Computed properties of KRbMn2O3 (R-3m)

KRbMn2O3 was derived from Rb2Sn2O3 (R-3m) by replacing 50% of the Rb by K in an ordered pattern, then replacing Sn by Mn.

How was it computed?
VASP relaxed the cell in PBEsol, with PBE PAW potentials (O, K_sv, Mn_pv, Rb_sv), a 520 eV cutoff, Gaussian smearing of 0.1 eV. A copy was also relaxed with the machine-learned potential CHGNet 0.3.0.

Computing times, on virtual CPUs of a shared server
Method | k-points | One run
PBEsol (VASP) | 8×8×8 | 2.3 min on 6 CPUs
CHGNet 0.3.0 | n/a | under 1 s on 1 CPU
One run is the wall time to compute the 7-atom cell from scratch, at fixed geometry with those k-points, plus any analysis of its bands, orbitals and charges, which differs between methods.

A machine-learned potential finds that this structure, once disturbed, distorts and gains at least 89 meV per atom. The formation energy's elemental references include antiferromagnetic fcc Mn. Bulk KRbMn2O3 was computed with parallel spins. At its relaxed geometry under PBEsol, one antiparallel start ends about 90 meV per magnetic atom lower, so the moment, gap and stability given are not the ground state's.

What does the calculation predict?
Property | PBEsol | CHGNet 0.3.0
Formation energy (eV/atom) | −1.168 | n/a
Spin moment per atom (μB) | 1.13 | n/a
Volume per atom (Å³) | 23.37 | 26.86
Bulk modulus (GPa) | n/a | 13

It has no band gap in PBEsol, and the states at the Fermi level are mainly Mn d.

What is known of its stability?
At 0 K, CHGNet 0.3.0 finds it unstable, with imaginary vibration at the zone centre (down to 163i cm⁻¹).

Where are the atoms?
The crystal is trigonal (R-3m). Its primitive cell in JSON:
{"lattice_angstrom": [[3.024, 1.7459, 5.1647], [-3.024, 1.7459, 5.1647], [0.0, -3.4918, 5.1647]], "species": ["O", "O", "O", "K", "Rb", "Mn", "Mn"], "fractional": [[0.0, 0.5, 0.0], [0.0, 0.0, 0.5], [0.5, 0.0, 0.0], [0.5, 0.5, 0.5], [0.0, 0.0, 0.0], [0.2025, 0.2025, 0.2025], [0.7975, 0.7975, 0.7975]]}